Computed properties of MgSc4Ir2Cu (R-3m)

The starting structure is a calculated one from the Alexandria database (agm004798283).

Our DFT code relaxed the cell in r2SCAN, with our DFT code's soft PAW datasets, plane waves to 500 eV, Gaussian smearing of 0.1 eV. That geometry also served for PBEsol+SOC (GPAW). A copy was also relaxed with PBEsol (our DFT code) and the machine-learned potential PET-MAD-S 1.6.

Computing times, on virtual CPUs of a shared AMD EPYC server
Method | k-points | One run
r2SCAN (our DFT code) | 9×9×9 | 70 s on 1 CPU
r2SCAN (VASP) | 9×9×9 | not given
PBEsol (our DFT code) | 9×9×9 | 43 s on 1 CPU
PBEsol+SOC (GPAW) | 9×9×9 | not given
v2-sregTM (VASP) | 9×9×9 | not given
r2SCAN+SOC (our DFT code) | 9×9×9 | 88 s on 2 CPUs
HSE06 (our DFT code) | 9×9×9 | 38 s on 16 CPUs
PET-MAD-S 1.6 | n/a | under 1 s on 1 CPU
One run is the wall time to compute the 8-atom cell from scratch, at fixed geometry with those k-points, plus any analysis of its bands, orbitals and charges, which differs between methods.

The density of states is a broadened average over interpolated bands, and can be 20% or more from the value at the Fermi level itself.

Formation energy (eV/atom): r2SCAN gives −0.691, PBEsol gives −0.611, PET-MAD-S 1.6 gives −0.686
Bulk modulus (GPa): PBEsol gives 121, PET-MAD-S 1.6 gives 107
Density of states within 0.4 eV of E_F (states/eV per atom): r2SCAN gives 0.61, PBEsol gives 0.66, PBEsol+SOC gives 0.66
Shear modulus (GPa): PBEsol gives 37, PET-MAD-S 1.6 gives 42

Local-orbital optB88-vdW in the program CP2K has no result, as it failed a test of convergence.

At 0 K, PBEsol finds no imaginary vibration at the zone centre.

The crystal is trigonal (R-3m). Its primitive cell in JSON:
{"lattice_angstrom": [[2.3145, 4.0088, 0.0], [-2.3145, 4.0088, 0.0], [0.0, -2.6725, 7.5938]], "species": ["Mg", "Sc", "Sc", "Sc", "Sc", "Cu", "Ir", "Ir"], "fractional": [[0.0, 0.0, 0.0], [0.129, 0.129, 0.3871], [0.871, 0.871, 0.6129], [0.3798, 0.3798, 0.1394], [0.6202, 0.6202, 0.8606], [0.5, 0.5, 0.5], [0.2519, 0.2519, 0.7558], [0.7481, 0.7481, 0.2442]]}